Relaxed structures: Sc4Ru3Pd

The Ru and Pd atoms of Sc4Ru3Pd were arranged in different patterns on the sites that they share. All patterns used one cell of 16 atoms with 8 of these sites, and the atoms and the lattice relaxed.

Sc4Ru3Pd (P4/mmm), relaxed in r2SCAN (VASP):
{"group": "P4/mmm", "cell": {"a": 4.55, "c": 6.438}, "sites": [["Pd", "1d", 0.5, 0.5, 0.5], ["Ru", "1a", 0, 0, 0], ["Ru", "1b", 0, 0, 0.5], ["Ru", "1c", 0.5, 0.5, 0], ["Sc", "4i", 0, 0.5, 0.2422]]}

Sc4Ru3Pd (P4/mmm), relaxed in PBEsol (Quantum ESPRESSO):
{"group": "P4/mmm", "cell": {"a": 4.502, "c": 6.367}, "sites": [["Pd", "1d", 0.5, 0.5, 0.5], ["Ru", "1a", 0, 0, 0], ["Ru", "1b", 0, 0, 0.5], ["Ru", "1c", 0.5, 0.5, 0], ["Sc", "4i", 0, 0.5, 0.2425]]}

Sc4Ru3Pd (P4/mmm), relaxed in GAM (VASP):
{"group": "P4/mmm", "cell": {"a": 4.601, "c": 6.518}, "sites": [["Pd", "1d", 0.5, 0.5, 0.5], ["Ru", "1a", 0, 0, 0], ["Ru", "1b", 0, 0, 0.5], ["Ru", "1c", 0.5, 0.5, 0], ["Sc", "4i", 0, 0.5, 0.242]]}

Sc4Ru3Pd (I41/amd), relaxed in PBEsol (Quantum ESPRESSO):
{"group": "I4_1/amd", "origin": 2, "cell": {"a": 6.372, "c": 12.705}, "sites": [["Pd", "4b", 0, 0.25, 0.375], ["Ru", "4a", 0, 0.25, 0.875], ["Ru", "8e", 0, 0.25, 0.1267], ["Sc", "16f", 0.2416, 0, 0]]}

Sc4Ru3Pd (I41/amd), relaxed in GAM (VASP):
{"group": "I4_1/amd", "origin": 2, "cell": {"a": 6.517, "c": 12.991}, "sites": [["Pd", "4b", 0, 0.25, 0.375], ["Ru", "4a", 0, 0.25, 0.875], ["Ru", "8e", 0, 0.25, 0.127], ["Sc", "16f", 0.2411, 0, 0]]}

Sc4Ru3Pd (I4/mmm), relaxed in PBEsol (Quantum ESPRESSO):
{"group": "I4/mmm", "cell": {"a": 6.367, "c": 12.728}, "sites": [["Pd", "4e", 0, 0, 0.1233], ["Ru", "4e", 0, 0, 0.3738], ["Ru", "8g", 0, 0.5, 0.1251], ["Sc", "8f", 0.25, 0.25, 0.25], ["Sc", "8h", 0.2422, 0.2422, 0.5]]}

Sc4Ru3Pd (I4/mmm), relaxed in GAM (VASP):
{"group": "I4/mmm", "cell": {"a": 6.51, "c": 13.018}, "sites": [["Pd", "4e", 0, 0, 0.1231], ["Ru", "4e", 0, 0, 0.3736], ["Ru", "8g", 0, 0.5, 0.125], ["Sc", "8f", 0.25, 0.25, 0.25], ["Sc", "8h", 0.2417, 0.2417, 0.5]]}

Sc4Ru3Pd (Cmmm), relaxed in PBEsol (Quantum ESPRESSO):
{"group": "Cmmm", "cell": {"a": 6.365, "b": 12.688, "c": 3.199}, "sites": [["Pd", "2c", 0, 0.5, 0.5], ["Ru", "2d", 0, 0, 0.5], ["Ru", "4j", 0, 0.2515, 0.5], ["Sc", "8p", 0.2423, 0.1285, 0]]}

Sc4Ru3Pd (Cmmm), relaxed in GAM (VASP):
{"group": "Cmmm", "cell": {"a": 6.509, "b": 12.988, "c": 3.268}, "sites": [["Pd", "2c", 0, 0.5, 0.5], ["Ru", "2d", 0, 0, 0.5], ["Ru", "4j", 0, 0.2518, 0.5], ["Sc", "8p", 0.2417, 0.1287, 0]]}
